Relaxed structures: GaAl2N2As

One point defect at a time was put into GaAl2N2As: N vacancy (next to 3 Al and 1 Ga); Al-on-As antisite (site 2 of 2); Cu interstitial. The perfect cell has 24 atoms. Its lattice was held, and the atoms relaxed.

GaAl2N2As (P1), relaxed in r2SCAN:
24
Lattice="0.0322 -3.3959 5.5635 -0.0322 -3.3959 -5.5635 9.0453 1.698 0.0526" pbc="T T T"
N 1.786 -3.396 -4.896
Al 5.019 -1.699 -2.993
Al 1.666 -3.396 -2.929
Al 8.366 -3.395 -2.935
N 0.991 -5.094 -2.161
N 0.991 -1.698 -2.161
As 3.809 -3.396 -2.035
As 7.101 -1.697 -2.012
Al 1.003 -5.094 -0.107
Al 1.003 -1.698 -0.107
Ga 7.142 -5.094 0.339
Ga 3.993 -3.396 0.306
Ga 7.142 -1.698 0.339
Ga 3.993 0 0.306
N 5.06 -5.094 0.739
N 1.818 -3.396 0.668
N 5.06 -1.698 0.739
N 8.23 -3.396 0.752
N 8.23 0 0.752
Al 1.698 -3.396 2.634
Al 8.398 -3.395 2.628
Al 5.051 -1.699 2.57
As 3.841 -3.396 3.529
As 7.134 -1.697 3.551

GaAl2N2As (P1), relaxed in PBEsol:
24
Lattice="0.0409 -3.3705 5.579 -0.0409 -3.3705 -5.579 9.0746 1.6853 0.0667" pbc="T T T"
N 1.786 -3.37 -4.912
Al 5.034 -1.686 -3.006
Al 1.661 -3.37 -2.946
N 0.991 -5.056 -2.163
N 0.991 -1.685 -2.163
As 3.803 -3.371 -2.021
As 7.106 -1.687 -1.992
Al 1.013 -5.055 -0.114
Al 1.013 -1.685 -0.114
Ga 4.004 -3.369 0.33
Ga 4.004 0.001 0.33
Ga 7.169 -5.056 0.37
Ga 7.169 -1.685 0.37
N 5.084 -5.055 0.737
N 1.827 -3.37 0.667
N 5.084 -1.684 0.737
N 8.265 -3.371 0.759
N 8.265 -0.001 0.759
Al 1.702 -3.37 2.633
Al 8.437 -3.371 2.639
Al 5.075 -1.686 2.573
Al 8.437 -0.001 2.639
As 3.844 -3.371 3.558
As 7.147 -1.687 3.587

A neutral N vacancy (next to 3 Al and 1 Ga) in GaAl2N2As (P1), 24-atom cell, relaxed in r2SCAN:
23
Lattice="0.0322 -3.3959 5.5635 -0.0322 -3.3959 -5.5635 9.0453 1.698 0.0526" pbc="T T T"
Al 8.353 -3.347 -2.971
Al 5.024 -1.675 -2.968
Al 1.667 -3.396 -2.903
N 0.968 -1.718 -2.15
N 0.965 -5.074 -2.149
As 3.808 -3.396 -2.005
As 7.096 -1.694 -1.969
Al 0.811 -4.909 -0.187
Al 0.81 -1.879 -0.187
Ga 4.423 -3.399 0.242
Ga 7.189 -5.098 0.278
Ga 7.146 -1.688 0.377
Ga 4.095 0.006 0.408
N 1.516 -3.393 0.696
N 8.174 -3.416 0.728
N 8.168 0.022 0.734
N 5.262 -5.088 0.767
N 5.211 -1.7 0.788
Al 1.644 -3.394 2.619
Al 8.393 -3.446 2.584
Al 5.052 -1.731 2.621
As 7.183 -1.703 3.498
As 3.782 -3.407 3.565

A neutral N vacancy (next to 3 Al and 1 Ga) in GaAl2N2As (P1), 24-atom cell, relaxed in PBEsol:
23
Lattice="0.0409 -3.3705 5.579 -0.0409 -3.3705 -5.579 9.0746 1.6853 0.0667" pbc="T T T"
Al 1.697 -3.372 -2.992
Al 8.401 -3.311 -3.002
Al 5.039 -1.652 -2.949
N 0.983 -5.031 -2.2
N 0.987 -1.711 -2.202
As 3.798 -3.37 -1.959
As 7.111 -1.683 -1.947
Al 0.827 -4.893 -0.227
Al 0.824 -1.84 -0.226
Ga 7.2 -5.055 0.304
Ga 4.366 -3.377 0.308
Ga 7.15 -1.681 0.412
Ga 4.069 0.01 0.516
N 1.559 -3.367 0.666
N 8.204 -3.38 0.719
N 8.193 0.012 0.722
N 5.28 -5.047 0.796
N 5.216 -1.692 0.823
Al 1.668 -3.37 2.595
Al 8.447 -3.43 2.573
Al 5.077 -1.729 2.664
As 7.216 -1.688 3.53
As 3.775 -3.383 3.663

A neutral Al-on-As antisite (site 2 of 2) in GaAl2N2As (P1), 24-atom cell, relaxed in r2SCAN:
24
Lattice="0.0322 -3.3959 5.5635 -0.0322 -3.3959 -5.5635 9.0453 1.698 0.0526" pbc="T T T"
Al 1.816 -3.953 -3.135
Al 5.21 -1.718 -3.07
N 1.176 -1.842 -2.067
As 7.195 -1.764 -1.859
Al 3.133 -2.454 -1.814
Al 0.933 -5.206 -0.067
Al 0.888 -1.851 -0.032
Ga 4.402 -3.194 0.134
Ga 4.115 0.128 0.209
Ga 7.206 -5.126 0.253
Ga 7.146 -1.697 0.518
N 1.747 -0.156 0.592
N 5.189 -4.95 0.655
N 1.483 -3.527 0.74
N 8.195 -3.513 0.803
N 8.171 0 0.824
N 5.139 -1.457 0.893
Al 1.677 -3.525 2.614
Al 8.508 -3.527 2.666
Al 4.752 -1.033 2.702
Al 8.329 -0.143 2.709
As 3.926 -3.314 3.398
N 0.984 -1.92 3.421
As 6.961 -1.871 3.478

A neutral Al-on-As antisite (site 2 of 2) in GaAl2N2As (P1), 24-atom cell, relaxed in PBEsol:
24
Lattice="0.0409 -3.3705 5.579 -0.0409 -3.3705 -5.579 9.0746 1.6853 0.0667" pbc="T T T"
Al 1.804 -3.855 -3.142
Al 5.227 -1.703 -3.074
N 1.205 -1.87 -2.101
Al 3.159 -2.398 -1.773
As 7.212 -1.737 -1.842
Al 0.937 -5.168 -0.096
Al 0.891 -1.841 -0.036
Ga 4.412 -3.184 0.167
Ga 4.089 0.112 0.236
Ga 7.22 -5.102 0.275
Ga 7.149 -1.698 0.56
N 1.743 -0.148 0.575
N 5.208 -4.931 0.662
N 1.493 -3.507 0.736
N 8.221 -3.489 0.792
N 8.199 -0.011 0.836
N 5.152 -1.455 0.925
Al 1.707 -3.492 2.607
Al 8.584 -3.5 2.649
Al 4.737 -0.989 2.736
Al 8.38 -0.16 2.72
As 3.954 -3.271 3.423
N 1.008 -1.888 3.431
As 6.964 -1.894 3.503

A neutral Cu interstitial in GaAl2N2As (P1), 24-atom cell, relaxed in r2SCAN:
25
Lattice="0.0322 -3.3959 5.5635 -0.0322 -3.3959 -5.5635 9.0453 1.698 0.0526" pbc="T T T"
N 1.446 -3.396 -4.819
Al 5.091 -1.529 -2.989
Al 1.567 -3.398 -2.941
Al 8.357 -3.39 -2.878
As 3.887 -3.399 -2.412
N 0.971 -5.088 -2.078
N 0.981 -1.705 -2.08
As 7.129 -1.699 -1.939
Cu 2.7 -3.401 -0.443
Al 0.855 -5.166 -0.015
Ga 4.888 -3.387 -0.01
Al 0.865 -1.628 -0.017
Ga 7.317 -5.115 0.392
Ga 7.345 -1.678 0.388
Ga 4.395 -0.002 0.397
N 5.405 -5.063 0.762
N 1.385 -3.397 0.814
N 8.178 -3.405 0.829
N 5.424 -1.723 0.765
N 8.191 0.007 0.835
Al 5.14 -1.864 2.576
Al 1.634 -3.395 2.725
Al 8.398 -3.404 2.682
As 7.179 -1.699 3.622
As 3.787 -3.391 3.673

A neutral Cu interstitial in GaAl2N2As (P1), 24-atom cell, relaxed in PBEsol:
25
Lattice="0.0409 -3.3705 5.579 -0.0409 -3.3705 -5.579 9.0746 1.6853 0.0667" pbc="T T T"
N 1.462 -3.374 -4.811
Al 5.058 -1.471 -3.035
Al 1.568 -3.379 -2.921
Al 8.386 -3.364 -2.886
As 3.882 -3.362 -2.377
N 0.955 -5.056 -2.069
N 0.964 -1.698 -2.072
As 7.083 -1.702 -1.921
Cu 2.792 -3.375 -0.325
Ga 5.046 -3.348 -0.132
Al 0.88 -5.125 -0.021
Al 0.893 -1.625 -0.025
Ga 7.344 -5.083 0.408
Ga 7.373 -1.663 0.421
Ga 4.369 0.005 0.438
N 5.429 -5.018 0.743
N 1.388 -3.377 0.825
N 8.22 -3.385 0.832
N 5.447 -1.695 0.755
N 8.238 0.009 0.838
Al 5.117 -1.873 2.555
Al 1.629 -3.376 2.732
Al 8.433 -3.398 2.689
As 7.161 -1.696 3.639
As 3.759 -3.354 3.728
